Crystal record: LaPt3Cu2 (P6/mmm)

This crystal was derived from LaNi3Cu2 (P6/mmm) by replacing Ni by Pt.

The DFT code relaxed the cell in r2SCAN, with the DFT code's soft PAW datasets, plane waves to 500 eV, Gaussian smearing of 0.1 eV. A copy was also relaxed with PBEsol.

Computing times, on virtual CPUs of a shared AMD EPYC server
Method | k-points | One run
r2SCAN | 8×8×9 | 29 s on 1 CPU
PBEsol | 8×8×9 | 24 s on 1 CPU
r2SCAN+rVV10 | 8×8×9 | 19 s on 1 CPU
HSE06 | 7×7×7 | 34 s on 6 CPUs
One run is the wall time to compute the 6-atom cell from scratch, at fixed geometry with those k-points, plus any analysis of its bands, orbitals and charges, which differs between methods.

The plasma energy is the unscreened one, from the bands' slopes on the Fermi surface, which was sampled on a fine grid of its own, and not on the k-mesh. It is not the plasmon's energy, which is shifted by transitions between bands. Among metals that have been measured, Drude fits to optical data mostly come within 10% of such values for simple and noble metals. They are up to about 40% lower for transition metals and their compounds, and lower still for strongly correlated ones. The mean over directions is a root mean square. Spin-orbit coupling can matter with Pt: in tests on metals with 5d elements, it lowered the plasma energy by 5% typically and 17% at most. The resistivity is only the part that phonons cause in a perfect, ordered crystal, by the Boltzmann equation with harmonic phonons and no thermal expansion. In tests, half of 74 compounds measured 1.1 to 2 times r2SCAN's value, or 1.2 to 2.1 times PBEsol's, in part from their defects. A quarter measured more, carbides often several times as much, and a few about a third less than was computed. Spin-orbit coupling is left out, and can matter with Pt: in tests with Ta, W, Re, Ir and Pt, leaving it out put the resistivity 4 to 36% low. The mean over directions is the inverse of the mean conductivity, and is near a polycrystal's value.

The crystal is hexagonal (P6/mmm). Its primitive cell in extended XYZ format, in Å:
6
Lattice="5.4277 0 0 -2.7139 4.7006 0 0 0 4.0753" pbc="T T T"
Pt 2.714 0 2.038
Pt 1.357 2.35 2.038
Pt -1.357 2.35 2.038
Cu 0 3.134 0
Cu 2.714 1.567 0
La 0 0 0

Property | Method and value
Formation energy (eV/atom) | r2SCAN gives −0.747, PBEsol gives −0.656
Volume per atom (Å³) | r2SCAN gives 17.33, PBEsol gives 16.97
Resistivity from phonons at 300 K (mean over directions), in μΩ cm | r2SCAN gives 22.4, PBEsol gives 22.5
Drude plasma energy (mean over directions), in eV | r2SCAN gives 4.43, PBEsol gives 4.38

It has no band gap in r2SCAN. It has none in HSE06 either.

At 0 K, r2SCAN finds no imaginary vibration in a supercell of 72 atoms, though the machine-learned potential MACE-MPA-0 finds a vibration that is very soft or unstable.